Relaxed structures: Ga3BP4

A uniaxial stress strained Ga3BP4 along [0001]. Positive strain is tensile. Indices refer to the conventional cell of the ordered crystal (R3m). On the cubic axes of the simpler crystal in which B and Ga aren't told apart, [0001] is of the type <111>. The atoms and the rest of the lattice relaxed, so that the only stress is the imposed one.

Ga3BP4 (R3m), relaxed in rVV10 (VASP):
{"group": "R3m", "cell": {"a": 3.751, "c": 36.979}, "sites": [["B", "3a", 0, 0, 0.2479], ["Ga", "3a", 0, 0, 0.5044], ["Ga", "3a", 0, 0, 0.7501], ["Ga", "3a", 0, 0, 0.9956], ["P", "3a", 0, 0, 0.1947], ["P", "3a", 0, 0, 0.4403], ["P", "3a", 0, 0, 0.6859], ["P", "3a", 0, 0, 0.9311]]}

Ga3BP4 (R3m), relaxed in BEEF-vdW (VASP):
{"group": "R3m", "cell": {"a": 3.743, "c": 36.927}, "sites": [["B", "3a", 0, 0, 0.7521], ["Ga", "3a", 0, 0, 0.0044], ["Ga", "3a", 0, 0, 0.25], ["Ga", "3a", 0, 0, 0.4956], ["P", "3a", 0, 0, 0.0689], ["P", "3a", 0, 0, 0.3142], ["P", "3a", 0, 0, 0.5597], ["P", "3a", 0, 0, 0.8052]]}

Ga3BP4 (R3m), -2% uniaxial strain along [0001], relaxed in r2SCAN (our DFT code):
{"group": "R3m", "cell": {"a": 3.72, "c": 35.817}, "sites": [["B", "3a", 0, 0, 0.7517], ["Ga", "3a", 0, 0, 0.0038], ["Ga", "3a", 0, 0, 0.2497], ["Ga", "3a", 0, 0, 0.4956], ["P", "3a", 0, 0, 0.0687], ["P", "3a", 0, 0, 0.3143], ["P", "3a", 0, 0, 0.5602], ["P", "3a", 0, 0, 0.8059]]}

Ga3BP4 (R3m), -2% uniaxial strain along [0001], relaxed in PBEsol (our DFT code):
{"group": "R3m", "cell": {"a": 3.705, "c": 35.754}, "sites": [["B", "3a", 0, 0, 0.2485], ["Ga", "3a", 0, 0, 0.5044], ["Ga", "3a", 0, 0, 0.7502], ["Ga", "3a", 0, 0, 0.9959], ["P", "3a", 0, 0, 0.1943], ["P", "3a", 0, 0, 0.4399], ["P", "3a", 0, 0, 0.6856], ["P", "3a", 0, 0, 0.931]]}

Ga3BP4 (R3m), -2% uniaxial strain along [0001], relaxed in rVV10 (VASP):
{"group": "R3m", "cell": {"a": 3.766, "c": 36.239}, "sites": [["B", "3a", 0, 0, 0.7519], ["Ga", "3a", 0, 0, 0.004], ["Ga", "3a", 0, 0, 0.2497], ["Ga", "3a", 0, 0, 0.4954], ["P", "3a", 0, 0, 0.0689], ["P", "3a", 0, 0, 0.3144], ["P", "3a", 0, 0, 0.56], ["P", "3a", 0, 0, 0.8056]]}

Ga3BP4 (R3m), -2% uniaxial strain along [0001], relaxed in BEEF-vdW (VASP):
{"group": "R3m", "cell": {"a": 3.758, "c": 36.189}, "sites": [["B", "3a", 0, 0, 0.7519], ["Ga", "3a", 0, 0, 0.004], ["Ga", "3a", 0, 0, 0.2497], ["Ga", "3a", 0, 0, 0.4954], ["P", "3a", 0, 0, 0.0689], ["P", "3a", 0, 0, 0.3144], ["P", "3a", 0, 0, 0.56], ["P", "3a", 0, 0, 0.8056]]}

Ga3BP4 (R3m), -1% uniaxial strain along [0001], relaxed in r2SCAN (our DFT code):
{"group": "R3m", "cell": {"a": 3.713, "c": 36.182}, "sites": [["B", "3a", 0, 0, 0.7518], ["Ga", "3a", 0, 0, 0.004], ["Ga", "3a", 0, 0, 0.2499], ["Ga", "3a", 0, 0, 0.4957], ["P", "3a", 0, 0, 0.0686], ["P", "3a", 0, 0, 0.3142], ["P", "3a", 0, 0, 0.56], ["P", "3a", 0, 0, 0.8058]]}

Ga3BP4 (R3m), -1% uniaxial strain along [0001], relaxed in PBEsol (our DFT code):
{"group": "R3m", "cell": {"a": 3.697, "c": 36.119}, "sites": [["B", "3a", 0, 0, 0.2484], ["Ga", "3a", 0, 0, 0.5043], ["Ga", "3a", 0, 0, 0.75], ["Ga", "3a", 0, 0, 0.9957], ["P", "3a", 0, 0, 0.1945], ["P", "3a", 0, 0, 0.4401], ["P", "3a", 0, 0, 0.6858], ["P", "3a", 0, 0, 0.9311]]}

Ga3BP4 (R3m), -1% uniaxial strain along [0001], relaxed in rVV10 (VASP):
{"group": "R3m", "cell": {"a": 3.758, "c": 36.609}, "sites": [["B", "3a", 0, 0, 0.752], ["Ga", "3a", 0, 0, 0.0042], ["Ga", "3a", 0, 0, 0.2498], ["Ga", "3a", 0, 0, 0.4956], ["P", "3a", 0, 0, 0.0689], ["P", "3a", 0, 0, 0.3143], ["P", "3a", 0, 0, 0.5599], ["P", "3a", 0, 0, 0.8054]]}

Ga3BP4 (R3m), -1% uniaxial strain along [0001], relaxed in BEEF-vdW (VASP):
{"group": "R3m", "cell": {"a": 3.75, "c": 36.558}, "sites": [["B", "3a", 0, 0, 0.752], ["Ga", "3a", 0, 0, 0.0042], ["Ga", "3a", 0, 0, 0.2499], ["Ga", "3a", 0, 0, 0.4955], ["P", "3a", 0, 0, 0.0689], ["P", "3a", 0, 0, 0.3143], ["P", "3a", 0, 0, 0.5598], ["P", "3a", 0, 0, 0.8054]]}

Ga3BP4 (R3m), +1% uniaxial strain along [0001], relaxed in r2SCAN (our DFT code):
{"group": "R3m", "cell": {"a": 3.699, "c": 36.913}, "sites": [["B", "3a", 0, 0, 0.752], ["Ga", "3a", 0, 0, 0.0044], ["Ga", "3a", 0, 0, 0.2501], ["Ga", "3a", 0, 0, 0.4959], ["P", "3a", 0, 0, 0.0686], ["P", "3a", 0, 0, 0.314], ["P", "3a", 0, 0, 0.5596], ["P", "3a", 0, 0, 0.8054]]}

Ga3BP4 (R3m), +1% uniaxial strain along [0001], relaxed in PBEsol (our DFT code):
{"group": "R3m", "cell": {"a": 3.682, "c": 36.849}, "sites": [["B", "3a", 0, 0, 0.2482], ["Ga", "3a", 0, 0, 0.5041], ["Ga", "3a", 0, 0, 0.7498], ["Ga", "3a", 0, 0, 0.9953], ["P", "3a", 0, 0, 0.1949], ["P", "3a", 0, 0, 0.4405], ["P", "3a", 0, 0, 0.686], ["P", "3a", 0, 0, 0.9312]]}

Ga3BP4 (R3m), +1% uniaxial strain along [0001], relaxed in rVV10 (VASP):
{"group": "R3m", "cell": {"a": 3.744, "c": 37.348}, "sites": [["B", "3a", 0, 0, 0.2478], ["Ga", "3a", 0, 0, 0.5043], ["Ga", "3a", 0, 0, 0.75], ["Ga", "3a", 0, 0, 0.9955], ["P", "3a", 0, 0, 0.1949], ["P", "3a", 0, 0, 0.4405], ["P", "3a", 0, 0, 0.686], ["P", "3a", 0, 0, 0.9312]]}

Ga3BP4 (R3m), +1% uniaxial strain along [0001], relaxed in BEEF-vdW (VASP):
{"group": "R3m", "cell": {"a": 3.736, "c": 37.297}, "sites": [["B", "3a", 0, 0, 0.2478], ["Ga", "3a", 0, 0, 0.5044], ["Ga", "3a", 0, 0, 0.7499], ["Ga", "3a", 0, 0, 0.9954], ["P", "3a", 0, 0, 0.1949], ["P", "3a", 0, 0, 0.4405], ["P", "3a", 0, 0, 0.6859], ["P", "3a", 0, 0, 0.9311]]}

Ga3BP4 (R3m), +2% uniaxial strain along [0001], relaxed in r2SCAN (our DFT code):
{"group": "R3m", "cell": {"a": 3.692, "c": 37.279}, "sites": [["B", "3a", 0, 0, 0.7521], ["Ga", "3a", 0, 0, 0.0045], ["Ga", "3a", 0, 0, 0.2502], ["Ga", "3a", 0, 0, 0.496], ["P", "3a", 0, 0, 0.0685], ["P", "3a", 0, 0, 0.3139], ["P", "3a", 0, 0, 0.5595], ["P", "3a", 0, 0, 0.8053]]}

Ga3BP4 (R3m), +2% uniaxial strain along [0001], relaxed in PBEsol (our DFT code):
{"group": "R3m", "cell": {"a": 3.675, "c": 37.214}, "sites": [["B", "3a", 0, 0, 0.7519], ["Ga", "3a", 0, 0, 0.0048], ["Ga", "3a", 0, 0, 0.2503], ["Ga", "3a", 0, 0, 0.4959], ["P", "3a", 0, 0, 0.0688], ["P", "3a", 0, 0, 0.3139], ["P", "3a", 0, 0, 0.5594], ["P", "3a", 0, 0, 0.805]]}

Ga3BP4 (R3m), +2% uniaxial strain along [0001], relaxed in rVV10 (VASP):
{"group": "R3m", "cell": {"a": 3.738, "c": 37.718}, "sites": [["B", "3a", 0, 0, 0.7524], ["Ga", "3a", 0, 0, 0.0047], ["Ga", "3a", 0, 0, 0.2501], ["Ga", "3a", 0, 0, 0.4957], ["P", "3a", 0, 0, 0.0689], ["P", "3a", 0, 0, 0.314], ["P", "3a", 0, 0, 0.5594], ["P", "3a", 0, 0, 0.8049]]}

Ga3BP4 (R3m), +2% uniaxial strain along [0001], relaxed in BEEF-vdW (VASP):
{"group": "R3m", "cell": {"a": 3.73, "c": 37.666}, "sites": [["B", "3a", 0, 0, 0.2477], ["Ga", "3a", 0, 0, 0.5043], ["Ga", "3a", 0, 0, 0.7498], ["Ga", "3a", 0, 0, 0.9953], ["P", "3a", 0, 0, 0.1951], ["P", "3a", 0, 0, 0.4406], ["P", "3a", 0, 0, 0.6861], ["P", "3a", 0, 0, 0.9312]]}

Ga3BP4 (R3m), +2% uniaxial strain along [0001], other dimensions held, relaxed in r2SCAN (our DFT code):
{"group": "R3m", "cell": {"a": 3.705, "c": 37.279}, "sites": [["B", "3a", 0, 0, 0.2478], ["Ga", "3a", 0, 0, 0.5041], ["Ga", "3a", 0, 0, 0.7499], ["Ga", "3a", 0, 0, 0.9956], ["P", "3a", 0, 0, 0.1947], ["P", "3a", 0, 0, 0.4404], ["P", "3a", 0, 0, 0.6861], ["P", "3a", 0, 0, 0.9315]]}

Ga3BP4 (R3m), +2% uniaxial strain along [0001], other dimensions held, relaxed in PBEsol (our DFT code):
{"group": "R3m", "cell": {"a": 3.689, "c": 37.214}, "sites": [["B", "3a", 0, 0, 0.752], ["Ga", "3a", 0, 0, 0.0047], ["Ga", "3a", 0, 0, 0.2502], ["Ga", "3a", 0, 0, 0.4959], ["P", "3a", 0, 0, 0.0688], ["P", "3a", 0, 0, 0.3139], ["P", "3a", 0, 0, 0.5594], ["P", "3a", 0, 0, 0.805]]}

Ga3BP4 (R3m), +2% uniaxial strain along [0001], other dimensions held, relaxed in rVV10 (VASP):
{"group": "R3m", "cell": {"a": 3.751, "c": 37.718}, "sites": [["B", "3a", 0, 0, 0.7524], ["Ga", "3a", 0, 0, 0.0046], ["Ga", "3a", 0, 0, 0.2501], ["Ga", "3a", 0, 0, 0.4957], ["P", "3a", 0, 0, 0.0689], ["P", "3a", 0, 0, 0.314], ["P", "3a", 0, 0, 0.5594], ["P", "3a", 0, 0, 0.805]]}

Ga3BP4 (R3m), +2% uniaxial strain along [0001], other dimensions held, relaxed in BEEF-vdW (VASP):
{"group": "R3m", "cell": {"a": 3.743, "c": 37.666}, "sites": [["B", "3a", 0, 0, 0.7524], ["Ga", "3a", 0, 0, 0.0046], ["Ga", "3a", 0, 0, 0.2501], ["Ga", "3a", 0, 0, 0.4957], ["P", "3a", 0, 0, 0.0688], ["P", "3a", 0, 0, 0.314], ["P", "3a", 0, 0, 0.5594], ["P", "3a", 0, 0, 0.805]]}
